Cubic Ca2ScReO6 from first principles

This crystal was derived from Sr2ScReO6 (Fm-3m) by replacing Sr by Ca.

Method
Structure relaxed by PBEsol in the program GPAW. Also run on that structure: r2SCAN (VASP). Relaxed separately: the machine-learned potential SevenNet-l3i5.

Computing times, on virtual CPUs of a shared server
Method | k-points | One run
PBEsol (GPAW) | 7×7×7 | 1.8 min on 6 CPUs
r2SCAN (VASP) | 7×7×7 | not given
SevenNet-l3i5 | n/a | under 1 s on 1 CPU
One run is the wall time to compute the 10-atom cell from scratch, at fixed geometry with those k-points, plus any analysis of its bands, orbitals and charges, which differs between methods.

A machine-learned potential finds that this structure, once disturbed, distorts and gains at least 104 meV per atom. The density of states is a broadened average over interpolated bands, and can be 20% or more from the value at the Fermi level itself. PBEsol often misses the gap of magnetic compounds like this one. The spins were started parallel, and another order may lie lower. The k-mesh alone can make changes of about 3% in the density of states, so its trend here is hardly resolved.

Structure
The crystal is cubic (Fm-3m). Its primitive cell in POSCAR format:
Ca2ScReO6
1.0
-2.7883 -2.7883 3.9432
-2.7883 2.7883 3.9432
-5.5765 0 0
O Sc Ca Re
6 1 2 1
Direct
0.7569 0.2431 0.2431
0.2431 0.7569 0.7569
0.2431 0.7569 0.2431
0.7569 0.2431 0.7569
0.2431 0.2431 0.7569
0.7569 0.7569 0.2431
0.5 0.5 0.5
0.25 0.25 0.25
0.75 0.75 0.75
0 0 0

Properties
Formation energy (eV/atom): PBEsol gives −2.655, SevenNet-l3i5 gives −2.554
Spin moment per atom (μB): PBEsol gives 0.06, r2SCAN gives 0.20
Volume per atom (Å³): PBEsol gives 12.26, SevenNet-l3i5 gives 12.84
Density of states within 0.4 eV of E_F (states/eV per atom): PBEsol gives 0.38, r2SCAN gives 0.24

It has no band gap in PBEsol, and the states at the Fermi level are mainly Re d. With 9×9×9 k-points in place of 7×7×7, PBEsol gives a spin moment per atom of 0.03 μB.

Stability
At 0 K, SevenNet-l3i5 finds it unstable, with imaginary vibration at the zone centre (down to 211i cm⁻¹).